Relaxed structures: YF3

In YF3, every Y atom was replaced by Sc or La. Each began in the structure of YF3, and the atoms and the lattice relaxed within its symmetry.

ScF3 (Pnma), unstable to distortion according to a learned potential, relaxed in PBE (VASP):
{"group": "Pnma", "cell": {"a": 5.492, "b": 6.916, "c": 4.804}, "sites": [["F", "4c", 0.0547, 0.25, 0.8252], ["F", "8d", 0.1536, 0.0731, 0.3188], ["Sc", "4c", 0.1318, 0.75, 0.5401]]}

LaF3 (Pnma), relaxed in PBE (VASP):
{"group": "Pnma", "cell": {"a": 6.993, "b": 7.36, "c": 4.551}, "sites": [["F", "4c", 0.0171, 0.25, 0.9288], ["F", "8d", 0.1634, 0.0668, 0.3965], ["La", "4c", 0.1348, 0.75, 0.5612]]}

ScF3 (Pnma), held on the lattice of YF3, relaxed in PBE (VASP):
{"group": "Pnma", "cell": {"a": 6.203, "b": 6.921, "c": 4.79}, "sites": [["F", "4c", 0.102, 0.25, 0.8251], ["F", "8d", 0.1332, 0.0651, 0.3249], ["Sc", "4c", 0.0955, 0.75, 0.5062]]}
